Crystal record: Sr2Al3 (Cmcm)

Sr2Al3 was derived from Sr2Ga3 (Cmcm) by replacing Ga by Al.

Method
r2SCAN: meta-GGA DFT, gave the structure
HSE06: hybrid DFT, relaxed for itself
PBEsol: plane-wave DFT, relaxed for itself

Computing times, on virtual CPUs of a shared AMD EPYC server
Method | k-points | One run
r2SCAN | 7×6×6 | 76 s on 1 CPU
PBEsol | 7×6×6 | 42 s on 1 CPU
HSE06 | 7×6×6 | 54 s on 8 CPUs
One run is the wall time to compute the 10-atom cell from scratch, at fixed geometry with those k-points, plus any analysis of its bands, orbitals and charges, which differs between methods.

A machine-learned potential finds that this structure, once disturbed, distorts and gains at least 41 meV per atom. r2SCAN: This metal's shear constants change too much with the k-mesh or smearing to give. HSE06 tends to make a metal's bands too wide and its moments too large, so a GGA is often nearer to measurement. The density of states is a broadened average over interpolated bands, and can be 20% or more from the value at the Fermi level itself.

Structure
The crystal is orthorhombic (Cmcm). Its primitive cell in JSON:
{"lattice_angstrom": [[0.0, 0.0, -4.5913], [-4.519, 0.0, 0.0], [-2.2595, 14.3212, 0.0]], "species": ["Al", "Al", "Al", "Al", "Al", "Al", "Sr", "Sr", "Sr", "Sr"], "fractional": [[0.75, 0.6156, 0.7689], [0.25, 0.3844, 0.2311], [0.75, 0.5232, 0.9536], [0.25, 0.4768, 0.0464], [0.75, 0.3353, 0.3294], [0.25, 0.6647, 0.6706], [0.75, 0.9304, 0.1392], [0.25, 0.0696, 0.8608], [0.75, 0.2038, 0.5923], [0.25, 0.7962, 0.4077]]}

Stability
At 0 K, PBEsol finds no imaginary vibration at the zone centre.

Properties
Formation energy (eV/atom): r2SCAN gives −0.246, HSE06 gives −0.221, PBEsol gives −0.188
Volume per atom (Å³): r2SCAN gives 29.71, HSE06 gives 29.55, PBEsol gives 28.23
Bulk modulus (GPa): r2SCAN gives 30, PBEsol gives 30
Density of states within 0.4 eV of E_F (states/eV per atom): r2SCAN gives 0.59, HSE06 gives 0.48, PBEsol gives 0.61

It has no band gap in r2SCAN. It has none in HSE06 either.